Crystal record: Nb2Ti3Cu4 (P-3m1)

Nb2Ti3Cu4 was built from Nb2W3Mo4 (P-3m1) by replacing W by Ti, then replacing Mo by Cu.

Our DFT code relaxed the cell in r2SCAN, with our DFT code's soft PAW datasets, plane waves to 500 eV, Gaussian smearing of 0.1 eV. A copy was also relaxed with the hybrid HSE06 (our DFT code), PBEsol (our DFT code) and the machine-learned potential SevenNet-l3i5.

Computing times, on virtual CPUs of a shared AMD EPYC server
Method | k-points | One run
r2SCAN (our DFT code) | 9×9×4 | 53 s on 1 CPU
PBEsol (our DFT code) | 9×9×4 | 36 s on 1 CPU
TASK (VASP) | 9×9×4 | not given
rSCAN (GPAW) | 9×9×4 | not given
HSE06 (our DFT code) | 9×9×4 | 81 s on 8 CPUs
SevenNet-l3i5 | n/a | under 1 s on 1 CPU
One run is the wall time to compute the 9-atom cell from scratch, at fixed geometry with those k-points, plus any analysis of its bands, orbitals and charges, which differs between methods.

A machine-learned potential finds that this structure, once disturbed, distorts and gains at least 21 meV per atom. HSE06 tends to make a metal's bands too wide and its moments too large, so a GGA is often nearer to measurement. The density of states is a broadened average over interpolated bands, and can be 20% or more from the value at the Fermi level itself.

The crystal is trigonal, P-3m1 (No. 164), with a = 4.386 Å, c = 8.065 Å. Its sites are Nb 2d (1/3, 2/3, 0.220); Cu 2c (0, 0, 0.348), 2d (2/3, 1/3, 0.103); Ti 1a (0, 0, 0), 2d (2/3, 1/3, 0.425).

Property | r2SCAN | HSE06 | PBEsol | SevenNet-l3i5
Formation energy (eV/atom) | 0.093 | 0.154 | 0.089 | −0.011
Volume per atom (Å³) | 14.93 | 15.05 | 14.61 | 15.05
Bulk modulus (GPa) | 152 | n/a | n/a | 150
Density of states at E_F (states/eV per atom) | 1.30 | 0.77 | 1.41 | n/a
Shear modulus (GPa) | 15 | n/a | n/a | 27
Debye temperature from elasticity (K) | 201 | n/a | n/a | 267
Highest phonon at Γ (cm⁻¹) | n/a | 265 | 246 | 211

It has no band gap in r2SCAN, and the states at the Fermi level are mainly Ti d and Nb d. It has none in HSE06 either.

At 0 K, PBEsol finds almost no stiffness against one strain, though HSE06 finds no imaginary vibration at the zone centre. In r2SCAN it is unstable against its elements.